Relaxed structures: Ag3Te

In Ag3Te, one Ag atom in 24 was replaced by Au or Pb. All runs used one cell of 32 atoms, in which the atoms and the lattice relaxed.

Ag3Te (Pm-3m), relaxed in HSE06:
{"group": "Pm-3m", "cell": {"a": 4.329}, "sites": [["Ag", "3c", 0, 0.5, 0.5], ["Te", "1a", 0, 0, 0]]}

Ag3Te (Pm-3m), relaxed in HSE03:
{"group": "Pm-3m", "cell": {"a": 4.333}, "sites": [["Ag", "3c", 0, 0.5, 0.5], ["Te", "1a", 0, 0, 0]]}

Au substituting for Ag in Ag3Te (Pm-3m), 1 in 24, relaxed in r2SCAN:
{"group": "P4/mmm", "cell": {"a": 8.673, "c": 8.562}, "sites": [["Ag", "1b", 0, 0, 0.5], ["Ag", "1c", 0.5, 0.5, 0], ["Ag", "1d", 0.5, 0.5, 0.5], ["Ag", "2e", 0, 0.5, 0.5], ["Ag", "2f", 0, 0.5, 0], ["Ag", "8s", 0, 0.2449, 0.2463], ["Ag", "8t", 0.2443, 0.5, 0.2516], ["Au", "1a", 0, 0, 0], ["Te", "4j", 0.2561, 0.2561, 0], ["Te", "4k", 0.251, 0.251, 0.5]]}

Au substituting for Ag in Ag3Te (Pm-3m), 1 in 24, relaxed in PBEsol:
{"group": "P4/mmm", "cell": {"a": 8.516, "c": 8.43}, "sites": [["Ag", "1b", 0, 0, 0.5], ["Ag", "1c", 0.5, 0.5, 0], ["Ag", "1d", 0.5, 0.5, 0.5], ["Ag", "2e", 0, 0.5, 0.5], ["Ag", "2f", 0, 0.5, 0], ["Ag", "8s", 0, 0.2481, 0.2482], ["Ag", "8t", 0.2478, 0.5, 0.2509], ["Au", "1a", 0, 0, 0], ["Te", "4j", 0.2533, 0.2533, 0], ["Te", "4k", 0.2501, 0.2501, 0.5]]}

Au substituting for Ag in Ag3Te (Pm-3m), 1 in 24, relaxed in HSE06:
{"group": "P4/mmm", "cell": {"a": 8.671, "c": 8.624}, "sites": [["Ag", "1b", 0, 0, 0.5], ["Ag", "1c", 0.5, 0.5, 0], ["Ag", "1d", 0.5, 0.5, 0.5], ["Ag", "2e", 0, 0.5, 0.5], ["Ag", "2f", 0, 0.5, 0], ["Ag", "8s", 0, 0.2461, 0.2472], ["Ag", "8t", 0.2467, 0.5, 0.2509], ["Au", "1a", 0, 0, 0], ["Te", "4j", 0.2539, 0.2539, 0], ["Te", "4k", 0.2506, 0.2506, 0.5]]}

Au substituting for Ag in Ag3Te (Pm-3m), 1 in 24, relaxed in HSE03:
{"group": "P4/mmm", "cell": {"a": 8.683, "c": 8.625}, "sites": [["Ag", "1b", 0, 0, 0.5], ["Ag", "1c", 0.5, 0.5, 0], ["Ag", "1d", 0.5, 0.5, 0.5], ["Ag", "2e", 0, 0.5, 0.5], ["Ag", "2f", 0, 0.5, 0], ["Ag", "8s", 0, 0.246, 0.2471], ["Ag", "8t", 0.2466, 0.5, 0.2509], ["Au", "1a", 0, 0, 0], ["Te", "4j", 0.2541, 0.2541, 0], ["Te", "4k", 0.2506, 0.2506, 0.5]]}

Pb substituting for Ag in Ag3Te (Pm-3m), 1 in 24, relaxed in r2SCAN:
{"group": "P4/mmm", "cell": {"a": 8.801, "c": 8.62}, "sites": [["Ag", "1b", 0, 0, 0.5], ["Ag", "1c", 0.5, 0.5, 0], ["Ag", "1d", 0.5, 0.5, 0.5], ["Ag", "2e", 0, 0.5, 0.5], ["Ag", "2f", 0, 0.5, 0], ["Ag", "8s", 0, 0.2855, 0.2502], ["Ag", "8t", 0.2626, 0.5, 0.2559], ["Pb", "1a", 0, 0, 0], ["Te", "4j", 0.2557, 0.2557, 0], ["Te", "4k", 0.2407, 0.2407, 0.5]]}

Pb substituting for Ag in Ag3Te (Pm-3m), 1 in 24, relaxed in PBEsol:
{"group": "P4/mmm", "cell": {"a": 8.615, "c": 8.466}, "sites": [["Ag", "1b", 0, 0, 0.5], ["Ag", "1c", 0.5, 0.5, 0], ["Ag", "1d", 0.5, 0.5, 0.5], ["Ag", "2e", 0, 0.5, 0.5], ["Ag", "2f", 0, 0.5, 0], ["Ag", "8s", 0, 0.2676, 0.2519], ["Ag", "8t", 0.2544, 0.5, 0.2545], ["Pb", "1a", 0, 0, 0], ["Te", "4j", 0.2593, 0.2593, 0], ["Te", "4k", 0.2458, 0.2458, 0.5]]}

Pb substituting for Ag in Ag3Te (Pm-3m), 1 in 24, relaxed in HSE06:
{"group": "P4/mmm", "cell": {"a": 8.796, "c": 8.631}, "sites": [["Ag", "1b", 0, 0, 0.5], ["Ag", "1c", 0.5, 0.5, 0], ["Ag", "1d", 0.5, 0.5, 0.5], ["Ag", "2e", 0, 0.5, 0.5], ["Ag", "2f", 0, 0.5, 0], ["Ag", "8s", 0, 0.2715, 0.2518], ["Ag", "8t", 0.257, 0.5, 0.2538], ["Pb", "1a", 0, 0, 0], ["Te", "4j", 0.2572, 0.2572, 0], ["Te", "4k", 0.2445, 0.2445, 0.5]]}

Pb substituting for Ag in Ag3Te (Pm-3m), 1 in 24, relaxed in HSE03:
{"group": "P4/mmm", "cell": {"a": 8.805, "c": 8.639}, "sites": [["Ag", "1b", 0, 0, 0.5], ["Ag", "1c", 0.5, 0.5, 0], ["Ag", "1d", 0.5, 0.5, 0.5], ["Ag", "2e", 0, 0.5, 0.5], ["Ag", "2f", 0, 0.5, 0], ["Ag", "8s", 0, 0.2717, 0.2519], ["Ag", "8t", 0.257, 0.5, 0.2539], ["Pb", "1a", 0, 0, 0], ["Te", "4j", 0.2573, 0.2573, 0], ["Te", "4k", 0.2445, 0.2445, 0.5]]}
